Relaxed structures: SiO2

A uniaxial stress strained SiO2 along [001]. Positive strain is tensile. The atoms and the rest of the lattice relaxed, so that the only stress is the imposed one.

SiO2 (P41212), +1% uniaxial strain along [001], relaxed in HSE06 (our DFT code):
{"group": "P4_12_12", "cell": {"a": 5.072, "c": 7.154}, "sites": [["O", "8b", 0.0823, 0.7568, 0.4177], ["Si", "4a", 0.2112, 0.2112, 0]]}

SiO2 (P41212), +1% uniaxial strain along [001], relaxed in r2SCAN (our DFT code):
{"group": "P4_12_12", "cell": {"a": 4.992, "c": 6.99}, "sites": [["O", "8b", 0.1044, 0.7607, 0.4285], ["Si", "4a", 0.2002, 0.2002, 0]]}

SiO2 (P41212), +1% uniaxial strain along [001], relaxed in AM05 (VASP):
{"group": "P4_12_12", "cell": {"a": 5.103, "c": 7.208}, "sites": [["O", "8b", 0.081, 0.7566, 0.4171], ["Si", "4a", 0.2121, 0.2121, 0]]}

SiO2 (P41212), +1% uniaxial strain along [001], relaxed in r2SCAN-L (VASP):
{"group": "P4_12_12", "cell": {"a": 4.937, "c": 6.899}, "sites": [["O", "8b", 0.1172, 0.7635, 0.4348], ["Si", "4a", 0.194, 0.194, 0]]}

SiO2 (P41212), +2% uniaxial strain along [001], relaxed in HSE06 (our DFT code):
{"group": "P4_12_12", "cell": {"a": 5.079, "c": 7.225}, "sites": [["O", "8b", 0.0773, 0.7559, 0.4148], ["Si", "4a", 0.2138, 0.2138, 0]]}

SiO2 (P41212), +2% uniaxial strain along [001], relaxed in PBEsol (our DFT code):
{"group": "P4_12_12", "cell": {"a": 5.047, "c": 7.157}, "sites": [["O", "8b", 0.0922, 0.7584, 0.4225], ["Si", "4a", 0.207, 0.207, 0]]}

SiO2 (P41212), +2% uniaxial strain along [001], relaxed in r2SCAN (our DFT code):
{"group": "P4_12_12", "cell": {"a": 4.998, "c": 7.059}, "sites": [["O", "8b", 0.1006, 0.7599, 0.4262], ["Si", "4a", 0.2022, 0.2022, 0]]}

SiO2 (P41212), +2% uniaxial strain along [001], relaxed in AM05 (VASP):
{"group": "P4_12_12", "cell": {"a": 5.11, "c": 7.279}, "sites": [["O", "8b", 0.0757, 0.7557, 0.4141], ["Si", "4a", 0.2148, 0.2148, 0]]}

SiO2 (P41212), +2% uniaxial strain along [001], relaxed in r2SCAN-L (VASP):
{"group": "P4_12_12", "cell": {"a": 4.946, "c": 6.968}, "sites": [["O", "8b", 0.1136, 0.7626, 0.4325], ["Si", "4a", 0.196, 0.196, 0]]}

SiO2 (P41212), +3% uniaxial strain along [001], relaxed in HSE06 (our DFT code):
{"group": "P4_12_12", "cell": {"a": 5.087, "c": 7.296}, "sites": [["O", "8b", 0.0716, 0.7551, 0.4116], ["Si", "4a", 0.2166, 0.2166, 0]]}

SiO2 (P41212), +3% uniaxial strain along [001], relaxed in PBEsol (our DFT code):
{"group": "P4_12_12", "cell": {"a": 5.056, "c": 7.227}, "sites": [["O", "8b", 0.0874, 0.7575, 0.4197], ["Si", "4a", 0.2095, 0.2095, 0]]}

SiO2 (P41212), +3% uniaxial strain along [001], relaxed in r2SCAN (our DFT code):
{"group": "P4_12_12", "cell": {"a": 5.007, "c": 7.129}, "sites": [["O", "8b", 0.0961, 0.759, 0.4235], ["Si", "4a", 0.2047, 0.2047, 0]]}

SiO2 (P41212), +3% uniaxial strain along [001], relaxed in AM05 (VASP):
{"group": "P4_12_12", "cell": {"a": 5.122, "c": 7.351}, "sites": [["O", "8b", 0.0692, 0.7547, 0.4105], ["Si", "4a", 0.218, 0.218, 0]]}

SiO2 (P41212), +3% uniaxial strain along [001], relaxed in r2SCAN-L (VASP):
{"group": "P4_12_12", "cell": {"a": 4.955, "c": 7.036}, "sites": [["O", "8b", 0.1095, 0.7616, 0.4299], ["Si", "4a", 0.1982, 0.1982, 0]]}

SiO2 (P41212), +3% uniaxial strain along [001], other dimensions held, relaxed in HSE06 (our DFT code):
{"group": "P4_12_12", "cell": {"a": 5.066, "c": 7.296}, "sites": [["O", "8b", 0.0754, 0.7555, 0.4132], ["Si", "4a", 0.2149, 0.2149, 0]]}

SiO2 (P41212), +3% uniaxial strain along [001], other dimensions held, relaxed in PBEsol (our DFT code):
{"group": "P4_12_12", "cell": {"a": 5.032, "c": 7.227}, "sites": [["O", "8b", 0.0915, 0.7581, 0.4213], ["Si", "4a", 0.2077, 0.2077, 0]]}

SiO2 (P41212), +3% uniaxial strain along [001], other dimensions held, relaxed in r2SCAN (our DFT code):
{"group": "P4_12_12", "cell": {"a": 4.982, "c": 7.129}, "sites": [["O", "8b", 0.0999, 0.7596, 0.4249], ["Si", "4a", 0.2029, 0.2029, 0]]}

SiO2 (P41212), +3% uniaxial strain along [001], other dimensions held, relaxed in AM05 (VASP):
{"group": "P4_12_12", "cell": {"a": 5.1, "c": 7.351}, "sites": [["O", "8b", 0.0733, 0.7552, 0.4123], ["Si", "4a", 0.2161, 0.2161, 0]]}

SiO2 (P41212), +3% uniaxial strain along [001], other dimensions held, relaxed in r2SCAN-L (VASP):
{"group": "P4_12_12", "cell": {"a": 4.933, "c": 7.036}, "sites": [["O", "8b", 0.1127, 0.7622, 0.4311], ["Si", "4a", 0.1967, 0.1967, 0]]}
